Trigonal Pb4CGe3 from first principles

This crystal was built from Si4CGe3 (P3m1; itself made from Si by substitution) by replacing Si by Pb.

How was it computed?
The geometry is from r2SCAN (our DFT code, 500 eV cutoff) under symmetry constraints. Values from the hybrid HSE06 (our DFT code) follow a separate relaxation.

Computing times, on virtual CPUs of a shared AMD EPYC server
Method | k-points | One run
r2SCAN (our DFT code) | 11×11×3 | 1.9 min on 1 CPU
r2SCAN+rVV10+SOC (our DFT code) | 11×11×3 | 5.8 min on 12 CPUs
MS1 (VASP) | 11×11×3 | not given
HSE06 (our DFT code) | 9×9×3 | 81 s on 8 CPUs
One run is the wall time to compute the 8-atom cell from scratch, at fixed geometry with those k-points, plus any analysis of its bands, orbitals and charges, which differs between methods.

An atom moved by 1.1 Å as the cell relaxed, so its bonds may not be those that it was built with. The cell's proportions changed by 39% as it relaxed. A machine-learned potential finds that this structure, once disturbed, distorts and gains at least 69 meV per atom. The formation energy's elemental references include diamond-cubic C. HSE06 tends to make a metal's bands too wide and its moments too large, so a GGA is often nearer to measurement. The density of states is a broadened average over interpolated bands, and can be 20% or more from the value at the Fermi level itself.

Where are the atoms?
The crystal is trigonal (P3m1). Its primitive cell in JSON:
{"lattice_angstrom": [[3.8374, 0.0, 0.0], [-1.9187, 3.3233, 0.0], [0.0, 0.0, 17.3315]], "species": ["C", "Pb", "Pb", "Pb", "Pb", "Ge", "Ge", "Ge"], "fractional": [[0.3333, 0.6667, 0.7424], [0.3333, 0.6667, 0.0422], [0.6667, 0.3333, 0.416], [0.3333, 0.6667, 0.6079], [0.6667, 0.3333, 0.7846], [0.6667, 0.3333, 0.254], [0.3333, 0.6667, 0.2023], [0.6667, 0.3333, 0.9506]]}

What does the calculation predict?
Formation energy (eV/atom): r2SCAN gives 0.562, HSE06 gives 0.634
Volume per atom (Å³): r2SCAN gives 27.63, HSE06 gives 27.65
Bulk modulus (GPa): r2SCAN gives 37, HSE06 gives 21
Density of states at E_F (states/eV per atom): r2SCAN gives 0.26, HSE06 gives 0.24

It has no band gap in r2SCAN, and the states at the Fermi level are mainly Pb p and Ge p. It has none in HSE06 either.

What is known of its stability?
At 0 K, PBEsol in our DFT code finds a vibration that is very soft or unstable, though HSE06 finds no imaginary vibration at the zone centre. In r2SCAN it is unstable against its elements.